Crystal record: Cs2CuAlCl6 (P-3m1)

The starting structure is that of CsCdBr3 (P6_3/mmc), with Br replaced by Cl and Cd replaced by equal parts of Cu and Al in one ordered arrangement.

The geometry is from PBEsol (GPAW, 550 eV cutoff) under symmetry constraints. Single-point runs followed with the hybrid PBE0 (VASP). Values from the machine-learned potential PET-OMAD-S follow a separate relaxation.

Computing times, on virtual CPUs of a shared server
Method | k-points | One run
PBEsol (GPAW) | 4×4×4 | 2.7 min on 2 CPUs
r2SCAN (VASP) | 4×4×4 | not given
PBE0 (VASP) | 2×2×2 | not given
PET-OMAD-S | n/a | under 1 s on 1 CPU
One run is the wall time to compute the 10-atom cell from scratch, at fixed geometry with those k-points, plus any analysis of its bands, orbitals and charges, which differs between methods.

A machine-learned potential finds that this structure, once disturbed, distorts and gains at least 9 meV per atom.

The crystal is trigonal (P-3m1). Its primitive cell in JSON:
{"lattice_angstrom": [[7.1061, 0.0, 0.0], [-3.553, 6.154, 0.0], [0.0, 0.0, 5.9731]], "species": ["Al", "Cl", "Cl", "Cl", "Cl", "Cl", "Cl", "Cu", "Cs", "Cs"], "fractional": [[0.0, 0.0, 0.5], [0.1545, 0.8455, 0.2718], [0.3091, 0.1545, 0.7282], [0.8455, 0.6909, 0.7282], [0.1545, 0.3091, 0.2718], [0.6909, 0.8455, 0.2718], [0.8455, 0.1545, 0.7282], [0.0, 0.0, 0.0], [0.3333, 0.6667, 0.7564], [0.6667, 0.3333, 0.2436]]}

Property | Method and value
Band gap (eV) | PBEsol gives 2.21, PBE0 gives 4.87
Formation energy (eV/atom) | PBEsol gives −1.598, PET-OMAD-S gives −1.583
Volume per atom (Å³) | PBEsol gives 26.12, PET-OMAD-S gives 26.15
Highest TO phonon at Γ (cm⁻¹) | PBEsol gives 348, PET-OMAD-S gives 348

In PBEsol the gap is nearly direct; the valence edge is mainly Cu d; the conduction edge is mainly Al s and Cl s.

At 0 K, PBEsol finds no imaginary vibration at the zone centre, though PET-OMAD-S finds almost no stiffness against one strain.